Relaxed structures: B2HfO5

Shear strain was applied to B2HfO5 between [001] and [010]. The strain is the decrease of the right angle between them, in hundredths of a radian. Indices refer to the conventional cell of the ordered crystal (P21/c). Only the atoms relaxed in the strained cells.

B2HfO5 (P21/c), relaxed in PBE (VASP):
{"group": "P2_1/c", "cell": {"a": 4.414, "b": 6.945, "c": 9.033, "beta": 90.54}, "sites": [["B", "4e", 0.466, 0.5873, 0.6676], ["B", "4e", 0.4717, 0.2293, 0.5759], ["Hf", "4e", 0.0003, 0.6115, 0.1703], ["O", "4e", 0.2112, 0.0903, 0.8194], ["O", "4e", 0.2287, 0.0978, 0.5318], ["O", "4e", 0.3058, 0.6545, 0.8092], ["O", "4e", 0.33, 0.1043, 0.1508], ["O", "4e", 0.349, 0.7231, 0.5563]]}

B2HfO5 (P21/c), +2.25% shear strain between [001] and [010], relaxed in PBE (VASP):
{"group": "P-1", "cell": {"a": 4.414, "b": 6.945, "c": 9.034, "alpha": 88.71, "beta": 89.46, "gamma": 89.99}, "sites": [["B", "2i", 0.4659, 0.4125, 0.3319], ["B", "2i", 0.4662, 0.0872, 0.8328], ["B", "2i", 0.4714, 0.7699, 0.4236], ["B", "2i", 0.472, 0.7284, 0.9247], ["Hf", "2i", 0.0011, 0.6121, 0.1695], ["Hf", "2i", 0.0013, 0.111, 0.3288], ["O", "2i", 0.2109, 0.9106, 0.1794], ["O", "2i", 0.2115, 0.5912, 0.6817], ["O", "2i", 0.2278, 0.901, 0.4677], ["O", "2i", 0.2295, 0.5966, 0.9687], ["O", "2i", 0.3055, 0.345, 0.1908], ["O", "2i", 0.3061, 0.1541, 0.6908], ["O", "2i", 0.3295, 0.8955, 0.8502], ["O", "2i", 0.3304, 0.6041, 0.3484], ["O", "2i", 0.3484, 0.2769, 0.4443], ["O", "2i", 0.3498, 0.2233, 0.9431]]}

B2HfO5 (P21/c), +4.5% shear strain between [001] and [010], relaxed in PBE (VASP):
{"group": "P-1", "cell": {"a": 4.414, "b": 6.946, "c": 9.035, "alpha": 87.42, "beta": 89.46, "gamma": 89.98}, "sites": [["B", "2i", 0.466, 0.4123, 0.3315], ["B", "2i", 0.4663, 0.087, 0.8333], ["B", "2i", 0.4712, 0.7692, 0.4231], ["B", "2i", 0.4723, 0.7276, 0.9252], ["Hf", "2i", 0.0021, 0.1105, 0.3279], ["Hf", "2i", 0.0028, 0.6128, 0.1687], ["O", "2i", 0.2106, 0.9115, 0.1782], ["O", "2i", 0.2117, 0.592, 0.6828], ["O", "2i", 0.2269, 0.8999, 0.4672], ["O", "2i", 0.2303, 0.5954, 0.9691], ["O", "2i", 0.3053, 0.3443, 0.1909], ["O", "2i", 0.3064, 0.1539, 0.6909], ["O", "2i", 0.329, 0.8954, 0.8511], ["O", "2i", 0.3308, 0.6039, 0.3478], ["O", "2i", 0.3478, 0.2768, 0.4447], ["O", "2i", 0.3506, 0.2236, 0.9425]]}

B2HfO5 (P21/c), +6.75% shear strain between [001] and [010], relaxed in PBE (VASP):
{"group": "P-1", "cell": {"a": 4.414, "b": 6.949, "c": 9.038, "alpha": 86.13, "beta": 89.46, "gamma": 89.96}, "sites": [["B", "2i", 0.466, 0.4122, 0.3311], ["B", "2i", 0.4665, 0.0869, 0.8338], ["B", "2i", 0.471, 0.7684, 0.4227], ["B", "2i", 0.4727, 0.7267, 0.9259], ["Hf", "2i", 0.0026, 0.1101, 0.3269], ["Hf", "2i", 0.0047, 0.6136, 0.1679], ["O", "2i", 0.2103, 0.9125, 0.177], ["O", "2i", 0.212, 0.5927, 0.6839], ["O", "2i", 0.226, 0.8988, 0.4666], ["O", "2i", 0.2311, 0.5941, 0.9695], ["O", "2i", 0.3051, 0.3435, 0.191], ["O", "2i", 0.3067, 0.1538, 0.691], ["O", "2i", 0.3285, 0.8954, 0.8522], ["O", "2i", 0.331, 0.6036, 0.3472], ["O", "2i", 0.3472, 0.2766, 0.4452], ["O", "2i", 0.3514, 0.2241, 0.9418]]}
